Orthorhombic Mn3Co2RuGe6 from first principles

This crystal was built from MnCoGe2 (P6/mmm; itself made from FeGe by substitution) by replacing 33.3% of the Co by Ir in an ordered pattern, then replacing Ir by Ru.

The geometry is from PBEsol (420 eV cutoff) under symmetry constraints. Values from the machine-learned potential PET-OMat-S follow a separate relaxation.

Computing times, on virtual CPUs of a shared Intel Xeon (Granite Rapids) server
Method | k-points | One run
PBEsol | 7×7×4 | 94 s on 6 CPUs
PET-OMat-S | n/a | under 1 s on 1 CPU
One run is the wall time to compute the 12-atom cell from scratch, at fixed geometry with those k-points, plus any analysis of its bands, orbitals and charges, which differs between methods.

A machine-learned potential finds that this structure, once disturbed, distorts and gains at least 6 meV per atom. The density of states is a broadened average over interpolated bands, and can be 20% or more from the value at the Fermi level itself. The orbitals' densities at the program's own Fermi level add up to more than the PBEsol density of states. Two such values in three are over 10% too low, and some by half. The formation energy's elemental references include antiferromagnetic fcc Mn. The spins were started parallel, and another order may lie lower.

Property | Method and value
Formation energy (eV/atom) | PBEsol gives −0.175, PET-OMat-S gives −0.165
Spin moment per atom (μB) | PBEsol gives 0.46
Volume per atom (Å³) | PBEsol gives 14.46, PET-OMat-S gives 14.99
Bulk modulus (GPa) | PET-OMat-S gives 144
Density of states within 0.4 eV of E_F (states/eV per atom) | PBEsol gives 0.78

It has no band gap in PBEsol, and the states at the Fermi level are mainly Mn d and Co d.

At 0 K, PET-OMat-S finds it unstable, with imaginary vibration at the zone centre (down to 113i cm⁻¹).

data_Mn3Co2RuGe6
_symmetry_space_group_name_H-M 'Cmmm'
_symmetry_Int_Tables_number 65
_cell_length_a 4.974
_cell_length_b 8.876
_cell_length_c 7.861
_cell_angle_alpha 90
_cell_angle_beta 90
_cell_angle_gamma 90
loop_
_atom_site_label
_atom_site_fract_x
_atom_site_fract_y
_atom_site_fract_z
Mn1 0 0.5 0.5
Mn2 0.25 0.25 0.5
Ru1 0 0.5 0
Co1 0.25 0.25 0
Ge1 0 0 0
Ge2 0 0.328 0.2477
Ge3 0 0 0.5